Relaxed structures: Y6ScGaN8

A uniaxial stress strained Y6ScGaN8 along [010]. Positive strain is tensile. Indices refer to the conventional cell of the ordered crystal (C2/m). On the hexagonal axes of the simpler crystal in which Sc and Ga aren't told apart, [010] is of the type <11-20>. The atoms and the rest of the lattice relaxed, so that the only stress is the imposed one.

Y6ScGaN8 (C2/m), -3% uniaxial strain along [010], relaxed in PBEsol (Quantum ESPRESSO):
{"group": "C2/m", "cell": {"a": 22.022, "b": 3.247, "c": 5.92, "beta": 96.31}, "sites": [["Ga", "2d", 0, 0.5, 0.5], ["N", "4i", 0.0537, 0, 0.669], ["N", "4i", 0.0591, 0.5, 0.1618], ["N", "4i", 0.185, 0.5, 0.5556], ["N", "4i", 0.185, 0, 0.0538], ["Sc", "2a", 0, 0, 0], ["Y", "4i", 0.1192, 0, 0.3643], ["Y", "4i", 0.1201, 0.5, 0.8625], ["Y", "4i", 0.2498, 0.5, 0.25]]}

Y6ScGaN8 (C2/m), -1.5% uniaxial strain along [010], relaxed in PBEsol (Quantum ESPRESSO):
{"group": "C2/m", "cell": {"a": 21.939, "b": 3.297, "c": 5.893, "beta": 96.16}, "sites": [["Ga", "2d", 0, 0.5, 0.5], ["N", "4i", 0.054, 0, 0.6727], ["N", "4i", 0.0587, 0.5, 0.1661], ["N", "4i", 0.1849, 0.5, 0.5569], ["N", "4i", 0.185, 0, 0.0553], ["Sc", "2a", 0, 0, 0], ["Y", "4i", 0.1192, 0, 0.3661], ["Y", "4i", 0.12, 0.5, 0.8641], ["Y", "4i", 0.2497, 0.5, 0.25]]}

Y6ScGaN8 (C2/m), +1.5% uniaxial strain along [010], relaxed in PBEsol (Quantum ESPRESSO):
{"group": "C2/m", "cell": {"a": 21.783, "b": 3.398, "c": 5.835, "beta": 95.65}, "sites": [["Ga", "2d", 0, 0.5, 0.5], ["N", "4i", 0.0551, 0, 0.6819], ["N", "4i", 0.0576, 0.5, 0.1769], ["N", "4i", 0.1848, 0.5, 0.5599], ["N", "4i", 0.1849, 0, 0.0592], ["Sc", "2a", 0, 0, 0], ["Y", "4i", 0.1191, 0, 0.3713], ["Y", "4i", 0.1199, 0.5, 0.8685], ["Y", "4i", 0.2497, 0.5, 0.25]]}

Y6ScGaN8 (C2/m), +3% uniaxial strain along [010], relaxed in PBEsol (Quantum ESPRESSO):
{"group": "C2/m", "cell": {"a": 21.717, "b": 3.448, "c": 5.802, "beta": 95.18}, "sites": [["Ga", "2d", 0, 0.5, 0.5], ["N", "4i", 0.0561, 0, 0.6886], ["N", "4i", 0.0568, 0.5, 0.1847], ["N", "4i", 0.1847, 0.5, 0.5619], ["N", "4i", 0.185, 0, 0.0621], ["Sc", "2a", 0, 0, 0], ["Y", "4i", 0.119, 0, 0.3753], ["Y", "4i", 0.1199, 0.5, 0.872], ["Y", "4i", 0.2497, 0.5, 0.2499]]}

Y6ScGaN8 (C2/m), +3% uniaxial strain along [010], other dimensions held, relaxed in PBEsol (Quantum ESPRESSO):
{"group": "C2/m", "cell": {"a": 21.859, "b": 3.448, "c": 5.865, "beta": 95.95}, "sites": [["Ga", "2d", 0, 0.5, 0.5], ["N", "4i", 0.0555, 0, 0.6835], ["N", "4i", 0.0578, 0.5, 0.1775], ["N", "4i", 0.1848, 0.5, 0.5602], ["N", "4i", 0.185, 0, 0.0596], ["Sc", "2a", 0, 0, 0], ["Y", "4i", 0.1192, 0, 0.3718], ["Y", "4i", 0.12, 0.5, 0.869], ["Y", "4i", 0.2497, 0.5, 0.2499]]}
